Computed properties of GaGe2Bi (I-42d)

GaGe2Bi was derived from GaGe2Sb (I-42d) by replacing Sb by Bi.

The DFT code relaxed the cell in r2SCAN, with the DFT code's soft PAW datasets, plane waves to 500 eV, Gaussian smearing of 0.1 eV. A copy was also relaxed with PBEsol and the machine-learned potential PET-OMat-S.

Computing times, on virtual CPUs of a shared Intel Xeon server
Method | k-points | One run
r2SCAN | 8×8×8 | 2.4 min on 1 CPU
PBEsol | 8×8×8 | 2 min on 1 CPU
r2SCAN+SOC | 8×8×8 | 3 min on 4 CPUs
HSE12 | 5×5×5 | 2.1 min on 4 CPUs
HSE06 | 8×8×8 | 2.2 min on 16 CPUs
PET-OMat-S | n/a | under 1 s on 1 CPU
One run is the wall time to compute the 8-atom cell from scratch, at fixed geometry with those k-points, plus any analysis of its bands, orbitals and charges, which differs between methods.

For the thermal conductivity, force constants were fitted to randomly displaced supercells, with k-meshes of their own, for the phonons' Boltzmann equation with three-phonon, four-phonon and isotope scattering. The crystal is perfect, ordered and at its 0 K volume, and conduction and scattering by electrons are left out. With r2SCAN or PBEsol, half of about 90 measured crystals came within a fifth and nine in ten within a factor of 2, not counting the softest and most anharmonic, for which no value is given. Where a gap was too narrow for Born charges, long-range dipole forces are left out, which in tests changed a value by up to about 10%. A learned potential lacks long-range dipole forces, and is typically 10 to 25% from DFT.

data_GaGe2Bi
_symmetry_space_group_name_H-M 'I-42d'
_symmetry_Int_Tables_number 122
_cell_length_a 6.02
_cell_length_b 6.02
_cell_length_c 12.135
_cell_angle_alpha 90
_cell_angle_beta 90
_cell_angle_gamma 90
loop_
_atom_site_label
_atom_site_fract_x
_atom_site_fract_y
_atom_site_fract_z
Ga1 0 0 0
Ge1 0.25 0.2916 0.375
Bi1 0 0 0.5

Property | r2SCAN | PBEsol | PET-OMat-S
Formation energy (eV/atom) | 0.094 | 0.118 | 0.107
Volume per atom (Å³) | 27.48 | 27.28 | 28.81
Mean lattice thermal conductivity at 300 K (W/(m K)) | 12.1 | 9.5 | 7.2
Bulk modulus (GPa) | n/a | 51 | 41

It has no band gap in r2SCAN. It has none in HSE06 either.

At 0 K, r2SCAN finds no imaginary vibration at the zone centre. In r2SCAN it is unstable against its elements.